Relaxed structures: TiSi2C3

Hydrostatic pressure was applied to TiSi2C3. The atoms and the lattice relaxed at each pressure.

TiSi2C3 (P3m1), relaxed in r2SCAN (VASP):
{"group": "P3m1", "cell": {"a": 3.152, "c": 15.668}, "sites": [["C", "1a", 0, 0, 0.3673], ["C", "1a", 0, 0, 0.8903], ["C", "1b", "1/3", "2/3", 0.0481], ["C", "1b", "1/3", "2/3", 0.7088], ["C", "1c", "2/3", "1/3", 0.2079], ["C", "1c", "2/3", "1/3", 0.5266], ["Si", "1a", 0, 0, 0.009], ["Si", "1a", 0, 0, 0.4897], ["Si", "1b", "1/3", "2/3", 0.1695], ["Si", "1c", "2/3", "1/3", 0.3294], ["Ti", "1b", "1/3", "2/3", 0.8398], ["Ti", "1c", "2/3", "1/3", 0.6599]]}

TiSi2C3 (P3m1), relaxed in PBEsol (VASP):
{"group": "P3m1", "cell": {"a": 3.147, "c": 15.624}, "sites": [["C", "1a", 0, 0, 0.3678], ["C", "1a", 0, 0, 0.8893], ["C", "1b", "1/3", "2/3", 0.0476], ["C", "1b", "1/3", "2/3", 0.7085], ["C", "1c", "2/3", "1/3", 0.208], ["C", "1c", "2/3", "1/3", 0.5275], ["Si", "1a", 0, 0, 0.0084], ["Si", "1a", 0, 0, 0.4907], ["Si", "1b", "1/3", "2/3", 0.1694], ["Si", "1c", "2/3", "1/3", 0.3299], ["Ti", "1b", "1/3", "2/3", 0.8389], ["Ti", "1c", "2/3", "1/3", 0.6603]]}

TiSi2C3 (P3m1), relaxed in SCAN (VASP):
{"group": "P3m1", "cell": {"a": 3.148, "c": 15.666}, "sites": [["C", "1a", 0, 0, 0.3671], ["C", "1a", 0, 0, 0.8908], ["C", "1b", "1/3", "2/3", 0.0488], ["C", "1b", "1/3", "2/3", 0.7084], ["C", "1c", "2/3", "1/3", 0.2081], ["C", "1c", "2/3", "1/3", 0.5262], ["Si", "1a", 0, 0, 0.0096], ["Si", "1a", 0, 0, 0.4895], ["Si", "1b", "1/3", "2/3", 0.17], ["Si", "1c", "2/3", "1/3", 0.3292], ["Ti", "1b", "1/3", "2/3", 0.8393], ["Ti", "1c", "2/3", "1/3", 0.6592]]}

TiSi2C3 (P3m1), at 5 GPa, relaxed in r2SCAN (VASP):
{"group": "P3m1", "cell": {"a": 3.128, "c": 15.548}, "sites": [["C", "1a", 0, 0, 0.3673], ["C", "1a", 0, 0, 0.8904], ["C", "1b", "1/3", "2/3", 0.0481], ["C", "1b", "1/3", "2/3", 0.7088], ["C", "1c", "2/3", "1/3", 0.208], ["C", "1c", "2/3", "1/3", 0.5265], ["Si", "1a", 0, 0, 0.0091], ["Si", "1a", 0, 0, 0.4897], ["Si", "1b", "1/3", "2/3", 0.1696], ["Si", "1c", "2/3", "1/3", 0.3294], ["Ti", "1b", "1/3", "2/3", 0.8396], ["Ti", "1c", "2/3", "1/3", 0.6596]]}

TiSi2C3 (P3m1), at 5 GPa, relaxed in PBEsol (VASP):
{"group": "P3m1", "cell": {"a": 3.122, "c": 15.501}, "sites": [["C", "1a", 0, 0, 0.3678], ["C", "1a", 0, 0, 0.8894], ["C", "1b", "1/3", "2/3", 0.0476], ["C", "1b", "1/3", "2/3", 0.7085], ["C", "1c", "2/3", "1/3", 0.208], ["C", "1c", "2/3", "1/3", 0.5274], ["Si", "1a", 0, 0, 0.0086], ["Si", "1a", 0, 0, 0.4907], ["Si", "1b", "1/3", "2/3", 0.1695], ["Si", "1c", "2/3", "1/3", 0.33], ["Ti", "1b", "1/3", "2/3", 0.8387], ["Ti", "1c", "2/3", "1/3", 0.66]]}

TiSi2C3 (P3m1), at 5 GPa, relaxed in SCAN (VASP):
{"group": "P3m1", "cell": {"a": 3.123, "c": 15.547}, "sites": [["C", "1a", 0, 0, 0.367], ["C", "1a", 0, 0, 0.8911], ["C", "1b", "1/3", "2/3", 0.0487], ["C", "1b", "1/3", "2/3", 0.7086], ["C", "1c", "2/3", "1/3", 0.2081], ["C", "1c", "2/3", "1/3", 0.526], ["Si", "1a", 0, 0, 0.0097], ["Si", "1a", 0, 0, 0.4894], ["Si", "1b", "1/3", "2/3", 0.17], ["Si", "1c", "2/3", "1/3", 0.3292], ["Ti", "1b", "1/3", "2/3", 0.8395], ["Ti", "1c", "2/3", "1/3", 0.659]]}

TiSi2C3 (P3m1), at 10 GPa, relaxed in r2SCAN (VASP):
{"group": "P3m1", "cell": {"a": 3.105, "c": 15.438}, "sites": [["C", "1a", 0, 0, 0.3673], ["C", "1a", 0, 0, 0.8905], ["C", "1b", "1/3", "2/3", 0.0482], ["C", "1b", "1/3", "2/3", 0.7088], ["C", "1c", "2/3", "1/3", 0.208], ["C", "1c", "2/3", "1/3", 0.5264], ["Si", "1a", 0, 0, 0.0093], ["Si", "1a", 0, 0, 0.4897], ["Si", "1b", "1/3", "2/3", 0.1697], ["Si", "1c", "2/3", "1/3", 0.3295], ["Ti", "1b", "1/3", "2/3", 0.8395], ["Ti", "1c", "2/3", "1/3", 0.6594]]}

TiSi2C3 (P3m1), at 10 GPa, relaxed in PBEsol (VASP):
{"group": "P3m1", "cell": {"a": 3.099, "c": 15.389}, "sites": [["C", "1a", 0, 0, 0.3678], ["C", "1a", 0, 0, 0.8894], ["C", "1b", "1/3", "2/3", 0.0477], ["C", "1b", "1/3", "2/3", 0.7084], ["C", "1c", "2/3", "1/3", 0.2081], ["C", "1c", "2/3", "1/3", 0.5273], ["Si", "1a", 0, 0, 0.0087], ["Si", "1a", 0, 0, 0.4907], ["Si", "1b", "1/3", "2/3", 0.1696], ["Si", "1c", "2/3", "1/3", 0.33], ["Ti", "1b", "1/3", "2/3", 0.8386], ["Ti", "1c", "2/3", "1/3", 0.6598]]}

TiSi2C3 (P3m1), at 15 GPa, relaxed in r2SCAN (VASP):
{"group": "P3m1", "cell": {"a": 3.084, "c": 15.337}, "sites": [["C", "1a", 0, 0, 0.3673], ["C", "1a", 0, 0, 0.8906], ["C", "1b", "1/3", "2/3", 0.0482], ["C", "1b", "1/3", "2/3", 0.7087], ["C", "1c", "2/3", "1/3", 0.208], ["C", "1c", "2/3", "1/3", 0.5263], ["Si", "1a", 0, 0, 0.0094], ["Si", "1a", 0, 0, 0.4897], ["Si", "1b", "1/3", "2/3", 0.1697], ["Si", "1c", "2/3", "1/3", 0.3296], ["Ti", "1b", "1/3", "2/3", 0.8393], ["Ti", "1c", "2/3", "1/3", 0.6592]]}

TiSi2C3 (P3m1), at 15 GPa, relaxed in PBEsol (VASP):
{"group": "P3m1", "cell": {"a": 3.078, "c": 15.286}, "sites": [["C", "1a", 0, 0, 0.3678], ["C", "1a", 0, 0, 0.8895], ["C", "1b", "1/3", "2/3", 0.0477], ["C", "1b", "1/3", "2/3", 0.7084], ["C", "1c", "2/3", "1/3", 0.2081], ["C", "1c", "2/3", "1/3", 0.5272], ["Si", "1a", 0, 0, 0.0088], ["Si", "1a", 0, 0, 0.4907], ["Si", "1b", "1/3", "2/3", 0.1697], ["Si", "1c", "2/3", "1/3", 0.3301], ["Ti", "1b", "1/3", "2/3", 0.8385], ["Ti", "1c", "2/3", "1/3", 0.6596]]}
